Relaxed structures: InGa2N3

Shear strain was applied to InGa2N3 between [11-20] and [0001]. The strain is the decrease of the right angle between them, in hundredths of a radian. Indices refer to the conventional cell of the ordered crystal (P3m1). Only the atoms relaxed in the strained cells.

InGa2N3 (P3m1), +2.25% shear strain between [11-20] and [0001], relaxed in PBEsol (VASP):
12
Lattice="1.6466 0.0185 2.8521 1.6466 0.0185 -2.8521 0.1826 16.2245 0" pbc="T T T"
N 1.653 0.693 -0.95
Ga 1.668 2.64 -0.951
N 1.678 5.799 -0.951
In 1.734 7.972 -0.951
N 1.802 11.834 -0.95
Ga 1.824 13.757 -0.95
Ga 1.655 0.084 0.951
N 1.666 3.247 0.95
Ga 1.68 5.194 0.95
N 1.727 8.841 0.95
In 1.81 10.978 0.951
N 1.821 14.363 0.951

InGa2N3 (P3m1), +4.5% shear strain between [11-20] and [0001], relaxed in PBEsol (VASP):
12
Lattice="1.6466 0.037 2.8521 1.6466 0.037 -2.8521 0.3652 16.2245 0" pbc="T T T"
Ga 1.688 2.658 -0.951
N 1.707 5.818 -0.95
In 1.822 7.99 -0.952
N 1.658 0.712 -0.95
N 1.961 11.852 -0.949
Ga 2.002 13.774 -0.95
N 1.684 3.265 0.95
Ga 1.712 5.213 0.95
N 1.806 8.862 0.948
Ga 1.662 0.103 0.951
In 1.976 10.996 0.952
N 1.998 14.381 0.951

InGa2N3 (P3m1), +6.75% shear strain between [11-20] and [0001], relaxed in PBEsol (VASP):
12
Lattice="1.6466 0.0556 2.8521 1.6466 0.0556 -2.8521 0.5477 16.2245 0" pbc="T T T"
Ga 1.709 2.676 -0.951
In 1.909 8.008 -0.953
N 1.664 0.73 -0.948
N 1.736 5.838 -0.949
N 2.12 11.87 -0.947
Ga 2.18 13.792 -0.95
N 1.702 3.284 0.949
Ga 1.743 5.231 0.949
N 1.886 8.883 0.945
N 2.173 14.399 0.95
Ga 1.67 0.121 0.951
In 2.143 11.013 0.953
